Crystal record: BaCa2As2 (Cmc21)

The starting structure is that of Ba2CdAs2 (Cmc2_1), with Cd replaced by Ca and half of the Ba replaced by Ca in one ordered arrangement.

Quantum ESPRESSO relaxed the cell in PBEsol, with GBRV 1.5 ultrasoft PBEsol pseudopotentials, cutoffs of 40 Ry for the orbitals and 320 Ry for the density, and Gaussian smearing of 0.02 eV. That geometry also served for the hybrid HSE06@PBE (GPAW) and GLLB-SC (GPAW). A copy was also relaxed with the machine-learned potential SevenNet-l3i5.

Computing times, on virtual CPUs of a shared server
Method | k-points | One run
PBEsol (Quantum ESPRESSO) | 5×4×5 | not given
GLLB-SC (GPAW) | 5×4×5 | 16 min on 2 CPUs
HSE06@PBE (GPAW) | 3×2×3 | 2.8 min on 4 CPUs
SevenNet-l3i5 | n/a | under 1 s on 1 CPU
One run is the wall time to compute the 10-atom cell from scratch, at fixed geometry with those k-points, plus any analysis of its bands, orbitals and charges, which differs between methods.

{"space_group": "Cmc21 (No. 36)", "abc_angstrom": [4.626, 18.465, 7.059], "angles": [90, 90, 90], "sites": [["Ca", "4a", 0, 0.0988, 0.9478], ["Ca", "4a", 0, 0.5267, 0.2682], ["As", "4a", 0, 0.0558, 0.5464], ["As", "4a", 0, 0.673, 0.0586], ["Ba", "4a", 0, 0.305, 0.0449]]}

At 0 K, PBEsol in the program VASP finds no imaginary vibration at the zone centre.

Property | Method and value
Band gap (eV) | PBEsol gives 0.62, HSE06@PBE gives 1.35, GLLB-SC gives 1.85
Formation energy (eV/atom) | PBEsol gives −1.155, SevenNet-l3i5 gives −1.158
Volume per atom (Å³) | PBEsol gives 30.15, SevenNet-l3i5 gives 31.72
Bulk modulus (GPa) | SevenNet-l3i5 gives 34
Harmonic-mean electron mass (m_e) | GLLB-SC gives 0.425
Harmonic-mean hole mass (m_e) | GLLB-SC gives 0.48

In PBEsol the gap is indirect; the valence edge is mainly As p; the conduction edge is mainly Ba d and Ca d.